Relaxed structures: GaAl4P4As

In GaAl4P4As, one P atom in 16 was replaced by Si, Sb or Te. All runs used one cell of 40 atoms, in which the atoms and the lattice relaxed.

Si substituting for P in GaAl4P4As (I-4), 1 in 16, relaxed in r2SCAN:
40
Lattice="-0.0062 8.7297 5.5205 8.7461 -0.0057 5.5198 8.7478 -0.0049 -5.5226" pbc="T T T"
Ga 4.376 0 -1.384
Al 6.161 3.457 -1.431
Al 9.643 1.777 -1.339
Si 2.639 0.87 -0.021
P 11.386 0.862 -0.003
P 7.867 2.617 -0.004
As 4.386 4.356 -0.003
As 13.104 4.364 -0.001
P 9.598 6.095 0.001
Al 6.94 0.878 1.328
Al 15.724 0.89 1.331
Al 12.228 2.569 1.417
Ga 8.733 4.355 1.365
Al 5.276 6.149 1.409
Al 10.52 7.807 1.378
Al 3.484 2.599 1.46
As 8.734 -0.006 2.735
P 14.007 1.716 2.737
P 10.474 3.503 2.731
P 3.509 6.984 2.741
P 5.261 1.73 2.78
P 1.728 3.511 2.782
P 7.01 5.229 2.755
P 15.755 5.225 2.755
P 12.253 6.974 2.781
As 8.729 8.722 2.777
Al 6.147 3.482 4.114
Al 11.335 5.23 4.113
Al 2.578 5.282 4.114
Ga 13.115 8.72 4.143
Al 9.606 1.799 4.15
Al 7.856 6.929 4.187
Al 16.592 6.945 4.167
P 7.862 2.649 5.517
P 9.626 6.084 5.522
P 6.111 7.837 5.507
P 14.857 7.857 5.514
Ga 8.749 4.362 6.906
Al 5.262 6.144 6.939
Al 10.533 7.83 6.863

Si substituting for P in GaAl4P4As (I-4), 1 in 16, relaxed in PBEsol:
40
Lattice="-0.0061 8.7188 5.5098 8.7277 -0.0057 5.5092 8.73 -0.0042 -5.5127" pbc="T T T"
Ga 4.366 -0.002 -1.386
Al 6.151 3.45 -1.432
Al 9.625 1.777 -1.335
Si 2.635 0.868 -0.019
P 11.366 0.861 -0.006
P 7.851 2.615 -0.003
As 4.38 4.349 0
As 13.075 4.359 -0.001
P 9.574 6.085 0.005
Al 6.921 0.876 1.32
Al 15.693 0.892 1.323
Al 12.203 2.564 1.417
Ga 8.713 4.349 1.359
Al 5.267 6.144 1.406
Al 10.503 7.797 1.37
Al 3.474 2.594 1.459
As 8.716 -0.003 2.73
P 13.978 1.709 2.734
P 10.449 3.501 2.721
P 6.999 5.222 2.747
P 15.726 5.218 2.748
P 3.503 6.978 2.737
P 5.249 1.725 2.777
P 1.722 3.509 2.777
P 12.227 6.967 2.779
As 8.712 8.711 2.771
Al 9.59 1.802 4.143
Al 6.136 3.478 4.103
Al 11.312 5.222 4.104
Al 2.568 5.279 4.105
Ga 13.087 8.71 4.134
Al 7.84 6.918 4.182
Al 16.557 6.937 4.16
P 7.849 2.651 5.509
P 9.607 6.073 5.514
P 6.092 7.826 5.492
P 14.824 7.851 5.5
Al 10.513 7.82 6.846
Ga 8.732 4.357 6.894
Al 5.251 6.138 6.929

Sb substituting for P in GaAl4P4As (I-4), 1 in 16, relaxed in r2SCAN:
40
Lattice="-0.0016 8.7689 5.5458 8.7664 -0.0023 5.5469 8.7659 -0.0014 -5.5461" pbc="T T T"
Ga 13.148 0.001 -1.377
Al 6.186 3.47 -1.439
Al 9.666 1.786 -1.341
Sb 2.639 0.877 0.001
P 11.41 0.871 0
P 7.881 2.62 -0.007
As 4.429 4.394 -0.002
As 13.125 4.393 0.006
P 9.592 6.11 0.002
Al 6.946 0.879 1.321
Al 15.773 0.908 1.321
Al 12.251 2.587 1.417
Ga 8.736 4.373 1.357
Al 5.306 6.182 1.398
Al 10.484 7.729 1.477
Al 3.561 2.732 1.556
P 14.058 1.741 2.724
P 10.494 3.543 2.724
P 3.521 6.995 2.73
P 5.296 1.747 2.82
P 1.729 3.549 2.824
P 7.026 5.257 2.771
P 15.791 5.254 2.772
P 12.287 6.988 2.826
As 8.73 8.761 2.817
Ga 4.506 8.702 4.044
Al 9.522 1.865 4.069
Al 6.163 3.515 4.149
Al 11.373 5.245 4.152
Al 2.577 5.316 4.151
Al 7.878 6.95 4.22
Al 16.621 6.987 4.185
P 7.876 2.689 5.55
P 6.134 7.851 5.541
P 14.899 7.912 5.54
P 9.66 6.112 5.553
Ga 8.78 4.396 6.946
Al 10.562 7.87 6.888
Al 5.268 6.162 6.979
As 8.73 8.754 8.268

Sb substituting for P in GaAl4P4As (I-4), 1 in 16, relaxed in PBEsol:
40
Lattice="-0.0021 8.7538 5.5365 8.7511 -0.0028 5.5377 8.7507 -0.0017 -5.5371" pbc="T T T"
Ga 13.125 0 -1.374
Al 6.179 3.461 -1.442
Al 9.651 1.785 -1.336
Sb 2.636 0.877 0
P 11.394 0.868 -0.003
P 7.868 2.616 -0.005
As 4.424 4.383 -0.003
As 13.1 4.384 0.006
P 9.571 6.099 0.004
Al 6.928 0.876 1.313
Al 15.747 0.908 1.313
Al 12.229 2.579 1.417
Ga 8.719 4.365 1.353
Al 5.299 6.173 1.396
Al 10.466 7.713 1.477
Al 3.556 2.728 1.562
P 14.035 1.734 2.719
P 10.473 3.539 2.714
P 3.515 6.983 2.725
P 5.289 1.739 2.82
P 1.722 3.546 2.82
P 7.017 5.246 2.764
P 15.767 5.244 2.765
P 12.267 6.977 2.826
As 8.711 8.747 2.814
Ga 4.498 8.685 4.034
Al 9.503 1.866 4.061
Al 6.154 3.51 4.14
Al 11.353 5.233 4.145
Al 2.568 5.311 4.144
Al 7.864 6.934 4.216
Al 16.589 6.974 4.179
P 7.864 2.691 5.544
P 9.644 6.098 5.545
P 6.117 7.835 5.529
P 14.869 7.9 5.528
Ga 8.766 4.39 6.935
Al 10.545 7.856 6.874
Al 5.257 6.152 6.97
As 8.713 8.738 8.252

Te substituting for P in GaAl4P4As (I-4), 1 in 16, relaxed in r2SCAN:
40
Lattice="-0.0053 8.7565 5.5476 8.7549 -0.0036 5.5449 8.7554 -0.0065 -5.5457" pbc="T T T"
As 8.717 0.004 -2.735
Ga 13.126 -0.005 -1.372
Al 6.187 3.467 -1.431
Al 9.657 1.783 -1.334
Te 2.647 0.87 -0.008
P 11.394 0.866 -0.001
P 7.879 2.621 -0.004
As 4.411 4.386 -0.014
As 13.114 4.373 0.006
P 9.583 6.097 -0.004
Al 6.949 0.891 1.328
Al 15.737 0.893 1.319
Al 12.228 2.576 1.412
Ga 8.723 4.366 1.371
Al 5.295 6.166 1.406
Al 10.438 7.665 1.519
Al 3.575 2.781 1.594
P 14.031 1.748 2.73
P 10.491 3.536 2.733
P 3.499 6.976 2.735
P 5.282 1.731 2.811
P 1.716 3.538 2.816
P 7.013 5.246 2.773
P 15.769 5.241 2.773
P 12.275 6.983 2.816
Al 9.452 1.889 4.034
Ga 4.599 8.632 3.974
Al 6.155 3.503 4.139
Al 11.344 5.25 4.148
Al 2.575 5.294 4.154
Al 7.866 6.937 4.212
Al 16.586 6.965 4.191
P 14.866 7.89 5.541
P 7.862 2.678 5.56
P 9.639 6.108 5.554
P 6.134 7.844 5.56
Ga 8.76 4.397 6.943
Al 10.542 7.86 6.884
Al 5.261 6.144 6.98
As 8.723 8.732 8.282

Te substituting for P in GaAl4P4As (I-4), 1 in 16, relaxed in PBEsol:
40
Lattice="-0.006 8.7401 5.5381 8.7396 -0.0042 5.5353 8.7405 -0.0069 -5.5367" pbc="T T T"
As 8.698 0.007 -2.728
Ga 13.103 -0.006 -1.37
Al 6.181 3.457 -1.433
Al 9.642 1.782 -1.329
Te 2.645 0.868 -0.01
P 11.378 0.862 -0.005
P 7.869 2.619 -0.001
As 13.09 4.362 0.005
P 9.563 6.083 -0.005
Al 6.935 0.889 1.321
Al 15.708 0.892 1.312
Al 12.206 2.568 1.412
Ga 8.709 4.359 1.368
Al 5.287 6.155 1.406
Al 10.419 7.649 1.517
Al 3.571 2.778 1.597
P 14.006 1.742 2.726
P 10.472 3.533 2.724
P 3.491 6.962 2.73
P 5.276 1.721 2.81
P 1.707 3.533 2.809
P 7.004 5.235 2.765
P 15.744 5.229 2.765
P 12.258 6.973 2.814
Al 9.433 1.888 4.027
Ga 4.588 8.615 3.968
Al 6.147 3.495 4.129
Al 11.323 5.241 4.138
Al 2.568 5.285 4.146
Al 7.851 6.921 4.207
Al 16.554 6.949 4.186
As 13.146 4.373 5.517
P 9.622 6.094 5.545
P 6.12 7.828 5.55
P 14.835 7.875 5.529
P 7.849 2.679 5.555
Ga 8.745 4.391 6.931
Al 10.526 7.845 6.868
Al 5.251 6.132 6.97
As 8.706 8.711 8.266
